Trigonal PtNiCuAl3 from first principles

The starting structure is that of PtAl2 (Fm-3m), with 1/4 of the Al replaced by Ni and 1/2 of the Pt replaced by Cu in one ordered arrangement.

Our DFT code relaxed the cell in r2SCAN, with our DFT code's soft PAW datasets, plane waves to 500 eV, Gaussian smearing of 0.1 eV. A copy was also relaxed with PBEsol (our DFT code) and the machine-learned potential PET-OMat-S.

Computing times, on virtual CPUs of a shared Intel Xeon (Granite Rapids) server
Method | k-points | One run
r2SCAN (our DFT code) | 10×10×10 | 75 s on 4 CPUs
r2SCAN (VASP) | 10×10×10 | not given
PBEsol (our DFT code) | 10×10×10 | 77 s on 2 CPUs
rSCAN (VASP) | 10×10×10 | not given
PET-OMat-S | n/a | under 1 s on 1 CPU
One run is the wall time to compute the 6-atom cell from scratch, at fixed geometry with those k-points, plus any analysis of its bands, orbitals and charges, which differs between methods.

The properties listed below are for a state with no moment on Ni. The density of states is a broadened average over interpolated bands, and can be 20% or more from the value at the Fermi level itself. The k-mesh alone can make changes of about 3% in the density of states, so its trend here is hardly resolved.

The crystal is trigonal (R3m). Its primitive cell in POSCAR format:
PtNiCuAl3
1.0
2.0136 3.4877 0
-4.0272 0 0
0 -2.3251 6.74
Al Ni Cu Pt
3 1 1 1
Direct
0.7579 0.379 0.1369
0.7483 0.8741 0.6224
0.2523 0.6261 0.8784
0.2356 0.1178 0.3535
0.0012 0.0006 0.0017
0.0047 0.5024 0.5071

Property | Method and value
Formation energy (eV/atom) | r2SCAN gives −0.352, PBEsol gives −0.309, PET-OMat-S gives −0.331
Bulk modulus (GPa) | PET-OMat-S gives 105
Density of states within 0.4 eV of E_F (states/eV per atom) | r2SCAN gives 0.47, PBEsol gives 0.50

The force field EAM has no result, as its cell changes shape by over a third as it relaxes.

At 0 K, PET-OMat-S finds no imaginary vibration in a supercell of 24 atoms.